MgSn3O4 (P21/m)

The starting structure is that of SnO (P4/nmm), with 1/4 of the Sn replaced by Mg in one ordered arrangement.

We optimised the atoms and lattice with plane-wave PBEsol in VASP, keeping the symmetry. We then ran the hybrid HSE06@PBE (GPAW) on the result.

Computing times, on virtual CPUs of a shared server
Method | k-points | One run
PBEsol (VASP) | 6×6×2 | not given
HSE06@PBE (GPAW) | 3×3×1 | 2.7 min on 4 CPUs
One run is the wall time to compute the 16-atom cell from scratch, at fixed geometry with those k-points, plus any analysis of its bands, orbitals and charges, which differs between methods.

The HSE06@PBE k-mesh misses a band edge, which was reached by a step of 0.58 eV along the PBEsol bands. In PBEsol, the conduction edge lies off the points of symmetry and was only roughly located, which at times puts the electron mass 10% or more off.

Monoclinic, P21/m (No. 11), with a = 4.398 Å, b = 3.958 Å, c = 14.211 Å, β = 98.1°
O 2e (0.042, 3/4, 0.5672), 2e (0.083, 1/4, 0.6991), 2e (0.243, 1/4, 0.9802), 2e (0.824, 1/4, 0.1687)
Mg 2e (0.794, 1/4, 0.0255)
Sn 2e (0.286, 1/4, 0.5651), 2e (0.159, 1/4, 0.2976), 2e (0.406, 1/4, 0.8279)

Mg has 5 O at 1.99 to 2.42 Å; Sn has 4 O at 2.15 to 2.37 Å.

Property | PBEsol | HSE06@PBE
Band gap (eV) | 0.42 | 0.85
Formation energy (eV/atom) | −1.635 | n/a
Volume per atom (Å³) | 15.30 | n/a
Harmonic-mean electron mass (m_e) | 0.347 | n/a
Harmonic-mean hole mass (m_e) | 6.22 | n/a

In PBEsol the gap is indirect; the valence edge is mainly Sn s and O p; the conduction edge is mainly Sn p. Local-orbital WC in the program SIESTA disagrees on the harmonic-mean hole mass, giving 2.58 m_e. Local-orbital PBEsol in the program CP2K has no result, as its relaxation didn't settle in 14 steps. mBJ in the program VASP has no result, as it failed a test of convergence.